Relaxed structures: La2Bi4O9

In La2Bi4O9, every La atom was replaced by Sc, Y, Gd or Lu. Each began in the structure of La2Bi4O9, and the atoms and the lattice relaxed within its symmetry.

La2Bi4O9 (C2), unstable to distortion according to a learned potential, relaxed in r2SCAN (VASP):
{"group": "C2", "cell": {"a": 18.244, "b": 4.034, "c": 6.924, "beta": 97.78}, "sites": [["Bi", "4c", 0.0774, 0.5315, 0.8725], ["Bi", "4c", 0.0851, 0.9987, 0.3446], ["La", "4c", 0.2437, 0.0008, 0.7505], ["O", "2a", 0, 0.9334, 0], ["O", "4c", 0.1022, 0.9527, 0.6818], ["O", "4c", 0.1066, 0.5089, 0.2085], ["O", "4c", 0.196, 0.5001, 0.9099], ["O", "4c", 0.2016, 0.0066, 0.3871]]}

La2Bi4O9 (C2), unstable to distortion according to a learned potential, relaxed in PBEsol (VASP):
{"group": "C2", "cell": {"a": 18.057, "b": 3.993, "c": 6.898, "beta": 98.44}, "sites": [["Bi", "4c", 0.0769, 0.5222, 0.868], ["Bi", "4c", 0.0833, 0.9983, 0.3386], ["La", "4c", 0.2433, 0.9988, 0.7488], ["O", "2a", 0, 0.9493, 0], ["O", "4c", 0.1, 0.9691, 0.6815], ["O", "4c", 0.1064, 0.5023, 0.2037], ["O", "4c", 0.1966, 0.499, 0.9076], ["O", "4c", 0.2021, 0.0018, 0.3874]]}

Sc2Bi4O9 (C2/m), unstable to distortion according to a learned potential, relaxed in PBEsol (VASP):
{"group": "C2/m", "cell": {"a": 19.976, "b": 3.392, "c": 7.289, "beta": 104.26}, "sites": [["Bi", "4i", 0.089, 0, 0.0148], ["Bi", "4i", 0.1008, 0.5, 0.5109], ["O", "2b", 0, 0.5, 0], ["O", "4i", 0.0812, 0, 0.6831], ["O", "4i", 0.1418, 0.5, 0.2253], ["O", "4i", 0.2016, 0, 0.0173], ["O", "4i", 0.2043, 0.5, 0.6528], ["Sc", "4i", 0.2446, 0.5, 0.1889]]}

Y2Bi4O9 (C2/m), unstable to distortion according to a learned potential, relaxed in PBEsol (VASP):
{"group": "C2/m", "cell": {"a": 17.8, "b": 3.865, "c": 6.727, "beta": 98.83}, "sites": [["Bi", "4i", 0.0807, 0.5, 0.8603], ["Bi", "4i", 0.0855, 0, 0.3381], ["O", "2a", 0, 0, 0], ["O", "4i", 0.1114, 0, 0.6898], ["O", "4i", 0.113, 0.5, 0.1994], ["O", "4i", 0.2014, 0.5, 0.9086], ["O", "4i", 0.2057, 0, 0.3873], ["Y", "4i", 0.245, 0, 0.7511]]}

Lu2Bi4O9 (C2/m), unstable to distortion according to a learned potential, relaxed in PBEsol (VASP):
{"group": "C2/m", "cell": {"a": 17.703, "b": 3.843, "c": 6.691, "beta": 98.69}, "sites": [["Bi", "4i", 0.0813, 0.5, 0.8602], ["Bi", "4i", 0.0863, 0, 0.3405], ["Lu", "4i", 0.2457, 0, 0.7529], ["O", "2a", 0, 0, 0], ["O", "4i", 0.1142, 0.5, 0.2004], ["O", "4i", 0.1147, 0, 0.6918], ["O", "4i", 0.2024, 0.5, 0.9109], ["O", "4i", 0.2069, 0, 0.386]]}

Lu2Bi4O9 (C2), held on the lattice of La2Bi4O9, relaxed in r2SCAN (VASP):
{"group": "C2", "cell": {"a": 18.247, "b": 4.035, "c": 6.924, "beta": 97.77}, "sites": [["Bi", "4c", 0.0841, 0.544, 0.878], ["Bi", "4c", 0.0967, 0.9954, 0.3562], ["Lu", "4c", 0.2473, 0.9875, 0.7627], ["O", "2a", 0, 0.9176, 0], ["O", "4c", 0.1165, 0.5046, 0.2156], ["O", "4c", 0.12, 0.9609, 0.6915], ["O", "4c", 0.2025, 0.5118, 0.9244], ["O", "4c", 0.2116, 0.003, 0.3766]]}

Lu2Bi4O9 (C2), held on the lattice of La2Bi4O9, relaxed in PBEsol (VASP):
{"group": "C2", "cell": {"a": 18.057, "b": 3.993, "c": 6.898, "beta": 98.44}, "sites": [["Bi", "4c", 0.0833, 0.5354, 0.8723], ["Bi", "4c", 0.0943, 0.9954, 0.3481], ["Lu", "4c", 0.2465, 0.9914, 0.761], ["O", "2a", 0, 0.9313, 0], ["O", "4c", 0.1158, 0.4996, 0.2095], ["O", "4c", 0.1178, 0.9713, 0.6901], ["O", "4c", 0.2028, 0.5076, 0.9215], ["O", "4c", 0.2115, 0.9999, 0.3765]]}
